Relaxed structures: Sn3Ge4Si3

One point defect at a time was put into Sn3Ge4Si3: Sn-on-Si antisite (next to 4 Sn); Ge vacancy (next to 3 Ge and 1 Sn); Ge-on-Sn antisite (next to 1 Ge and 3 Si). The perfect cell has 30 atoms. Its lattice was held, and the atoms relaxed.

A neutral Sn-on-Si antisite (next to 4 Sn) in Sn3Ge4Si3 (R3m), 30-atom cell, relaxed in PBEsol (VASP):
30
Lattice="0 7.1913 0 -6.2278 3.5956 0 -2.0759 1.1985 16.9472" pbc="T T T"
Sn 0 0 0.003
Si -2.077 3.595 0.009
Si -4.152 7.193 0.009
Sn -2.077 3.594 2.596
Sn -4.151 7.193 2.596
Sn -6.23 3.597 2.752
Si -4.133 2.386 3.544
Si -6.227 6.019 3.544
Si -2.098 5.979 3.544
Ge -4.134 2.387 5.915
Ge -6.223 6.013 5.915
Ge -2.091 5.978 5.915
Sn -2.061 1.19 6.869
Sn -4.163 4.786 6.885
Sn -6.226 8.403 6.885
Si -2.073 1.197 9.443
Si -4.158 4.792 9.466
Si -6.229 8.396 9.466
Ge -2.077 3.587 10.141
Ge -4.145 7.196 10.141
Ge -6.238 3.602 10.154
Ge -6.237 3.601 12.607
Ge -2.075 3.586 12.598
Ge -4.144 7.195 12.598
Ge -4.167 2.406 13.337
Ge -6.211 6.003 13.339
Ge -2.076 5.973 13.339
Sn -4.278 2.47 15.961
Sn -2.077 5.847 15.963
Sn -6.102 6.067 15.963

A neutral Ge vacancy (next to 3 Ge and 1 Sn) in Sn3Ge4Si3 (R3m), 30-atom cell, relaxed in PBEsol (VASP):
29
Lattice="0 7.1913 0 -6.2278 3.5956 0 -2.0759 1.1985 16.9472" pbc="T T T"
Sn -2.032 3.628 2.471
Sn -4.196 7.217 2.472
Sn -6.234 10.733 2.471
Si -4.127 2.413 3.441
Si -6.229 5.963 3.441
Si -2.104 6.009 3.463
Ge -4.138 2.406 5.852
Ge -6.229 5.976 5.852
Ge -2.09 6.001 5.883
Sn -2.077 1.212 6.924
Sn -4.164 4.789 6.924
Sn -6.216 8.383 6.884
Si -6.217 8.384 9.539
Si -2.075 1.208 9.563
Si -4.16 4.789 9.563
Ge -2.072 3.641 10.335
Ge -4.116 7.171 10.339
Ge -6.265 10.761 10.335
Ge -2.066 3.739 12.871
Ge -4.031 7.122 12.878
Ge -6.347 10.707 12.871
Ge -4.146 2.401 13.424
Ge -6.228 5.986 13.424
Sn -2.079 5.995 15.265
Sn -4.152 2.399 16.056
Sn -6.23 5.992 16.056
Si -4.013 4.877 16.785
Si -2.078 8.228 16.785
Si -6.368 8.471 16.784

A neutral Ge-on-Sn antisite (next to 1 Ge and 3 Si) in Sn3Ge4Si3 (R3m), 30-atom cell, relaxed in PBEsol (VASP):
30
Lattice="0 7.1913 0 -6.2278 3.5956 0 -2.0759 1.1985 16.9472" pbc="T T T"
Sn -2.057 3.608 2.545
Sn -4.169 7.201 2.544
Sn -6.229 10.764 2.545
Si -4.14 2.404 3.471
Si -6.228 5.979 3.471
Si -2.088 5.999 3.482
Ge -4.143 2.402 5.861
Ge -6.227 5.983 5.861
Ge -2.083 5.997 5.875
Sn -6.223 8.387 6.848
Sn -2.076 1.204 6.871
Sn -4.156 4.792 6.871
Si -2.077 1.206 9.474
Si -4.158 4.791 9.474
Si -6.222 8.387 9.46
Ge -2.075 3.61 10.19
Ge -4.143 7.186 10.191
Ge -6.24 10.779 10.19
Ge -2.075 3.61 12.67
Ge -4.142 7.185 12.672
Ge -6.24 10.779 12.67
Ge -4.151 2.398 13.4
Ge -6.229 5.992 13.4
Ge -2.076 5.993 13.52
Sn -4.151 2.398 16.041
Sn -6.228 5.992 16.041
Ge -2.076 5.992 16.041
Si -4.044 4.857 16.887
Si -2.077 8.265 16.887
Si -6.334 8.451 16.886
